Orthorhombic Ta2Nb3P5 from first principles

Ta2Nb3P5 was derived from Ta2Nb3N5 (Immm; itself made from NbN by substitution) by replacing N by P.

Structure relaxed by r2SCAN in the program VASP. Relaxed separately: PBEsol (VASP) and the machine-learned potential MACE-MPA-0.

Computing times, on virtual CPUs of a shared server
Method | k-points | One run
r2SCAN (VASP) | 9×9×9 | not given
r2SCAN (GPAW) | 9×9×9 | 60 min on 8 CPUs
PBEsol (VASP) | 9×9×9 | not given
LAK (VASP) | 9×9×9 | not given
MACE-MPA-0 | n/a | under 1 s on 1 CPU
One run is the wall time to compute the 10-atom cell from scratch, at fixed geometry with those k-points, plus any analysis of its bands, orbitals and charges, which differs between methods.

A machine-learned potential finds that this structure, once disturbed, distorts and gains at least 196 meV per atom. The density of states is a broadened average over interpolated bands, and can be 20% or more from the value at the Fermi level itself. The formation energy's elemental references include orthorhombic P.

The crystal is orthorhombic (Immm). Its primitive cell in fractional coordinates:
a, b, c = 3.525, 4.981, 9.803 Å; α, β, γ = 104.72°, 100.36°, 90°
P 0.8107 0.8107 0.6214
P 0.1893 0.1893 0.3786
P 0.6059 0.6059 0.2119
P 0 0 0
P 0.3941 0.3941 0.7881
Nb 0.7839 0.2839 0.5679
Nb 0.2161 0.7161 0.4321
Nb 0 0.5 0
Ta 0.5878 0.0878 0.1755
Ta 0.4122 0.9122 0.8245

Method | Formation energy (eV/atom) | Volume per atom (Å³) | Density of states at E_F (states/eV per atom)
r2SCAN | −0.618 | 16.36 | 0.62
PBEsol | −0.614 | 15.97 | 0.63
MACE-MPA-0 | −0.560 | 15.96 | n/a

It has no band gap in r2SCAN, and the states at the Fermi level are mainly Nb d and Ta d.

At 0 K, MACE-MPA-0 finds it unstable, with imaginary vibration at the zone centre (down to 86i cm⁻¹).